Relaxed structures: Hf3Au

Superlattices of Hf3Au and Ti3Au were built with (110) interfaces. Each has n planes of Hf and then n of Ti, and n was varied. Each stands free: its atoms and lattice relaxed, so the two kinds of layer share one in-plane lattice. The two pure crystals are given unstrained, in the same structure.

Hf3Au (P4/mmm), relaxed in r2SCAN (VASP):
{"group": "P4/mmm", "cell": {"a": 3.187, "c": 8.111}, "sites": [["Au", "1b", 0, 0, 0.5], ["Hf", "1a", 0, 0, 0], ["Hf", "2h", 0.5, 0.5, 0.2647]]}

Hf3Au (P4/mmm), relaxed in PBEsol (VASP):
{"group": "P4/mmm", "cell": {"a": 3.162, "c": 8.012}, "sites": [["Au", "1b", 0, 0, 0.5], ["Hf", "1a", 0, 0, 0], ["Hf", "2h", 0.5, 0.5, 0.2635]]}

Hf3Ti3Au2 (Pmmm), 1 + 1 superlattice, relaxed in PBEsol (VASP):
{"group": "Pmmm", "cell": {"a": 4.268, "b": 4.316, "c": 7.949}, "sites": [["Au", "1c", 0, 0, 0.5], ["Au", "1h", 0.5, 0.5, 0.5], ["Hf", "1f", 0.5, 0.5, 0], ["Hf", "2s", 0.5, 0, 0.259], ["Ti", "1a", 0, 0, 0], ["Ti", "2r", 0, 0.5, 0.2544]]}

Hf3Ti3Au2 (Pmma), 2 + 2 superlattice, relaxed in PBEsol (VASP):
{"group": "Pmma", "cell": {"a": 4.336, "b": 7.874, "c": 8.566}, "sites": [["Au", "2f", 0.25, 0.5, 0.385], ["Au", "2f", 0.25, 0.5, 0.8619], ["Hf", "2e", 0.25, 0, 0.8651], ["Hf", "4k", 0.25, 0.2606, 0.1326], ["Ti", "2e", 0.25, 0, 0.3843], ["Ti", "4k", 0.25, 0.2508, 0.6167]]}

Ti3Au (P4/mmm), relaxed in PBEsol (VASP):
{"group": "P4/mmm", "cell": {"a": 2.932, "c": 7.653}, "sites": [["Au", "1b", 0, 0, 0.5], ["Ti", "1a", 0, 0, 0], ["Ti", "2h", 0.5, 0.5, 0.248]]}
